Relaxed structures: Si5Ge3

The amount of Sb in Si5Ge3 was varied, by putting it in place of one Si atom (next to 3 Ge and 1 Si) in cells of 32, 16 and 8 atoms. In each cell the atoms and the lattice relaxed.

Sb substituting for Si (next to 3 Ge and 1 Si) in Si5Ge3 (P-43m), 5% Sb, relaxed in PBEsol (Quantum ESPRESSO):
{"group": "R3m", "cell": {"a": 15.669, "c": 9.592}, "sites": [["Ge", "9b", 0.091, 0.1821, 0.9091], ["Ge", "9b", 0.1676, 0.0838, 0.5847], ["Ge", "18c", 0.0011, 0.2501, 0.2504], ["Sb", "3a", 0, 0, 0.0021], ["Si", "3a", 0, 0, 0.2708], ["Si", "9b", 0.0848, 0.1695, 0.6607], ["Si", "9b", 0.1667, 0.3334, 0.3363], ["Si", "9b", 0.1669, 0.3339, 0.5817], ["Si", "9b", 0.1671, 0.0835, 0.3351], ["Si", "18c", 0.0821, 0.4124, 0.6669]]}

Sb substituting for Si (next to 3 Ge and 1 Si) in Si5Ge3 (P-43m), 10% Sb, relaxed in PBEsol (Quantum ESPRESSO):
{"group": "R3m", "cell": {"a": 7.879, "c": 19.321}, "sites": [["Ge", "9b", 0.002, 0.501, 0.1255], ["Ge", "9b", 0.1797, 0.3594, 0.9551], ["Sb", "3a", 0, 0, 0.0011], ["Si", "3a", 0, 0, 0.1334], ["Si", "3a", 0, 0, 0.5019], ["Si", "3a", 0, 0, 0.6242], ["Si", "9b", 0.1675, 0.335, 0.8318], ["Si", "9b", 0.1709, 0.3418, 0.334]]}

Sb substituting for Si (next to 3 Ge and 1 Si) in Si5Ge3 (P-43m), 20% Sb, relaxed in PBEsol (Quantum ESPRESSO):
{"group": "R3m", "cell": {"a": 8.017, "c": 9.751}, "sites": [["Ge", "9b", 0.1798, 0.3595, 0.0886], ["Sb", "3a", 0, 0, 0.9985], ["Si", "3a", 0, 0, 0.7323], ["Si", "9b", 0.1698, 0.3397, 0.3345]]}
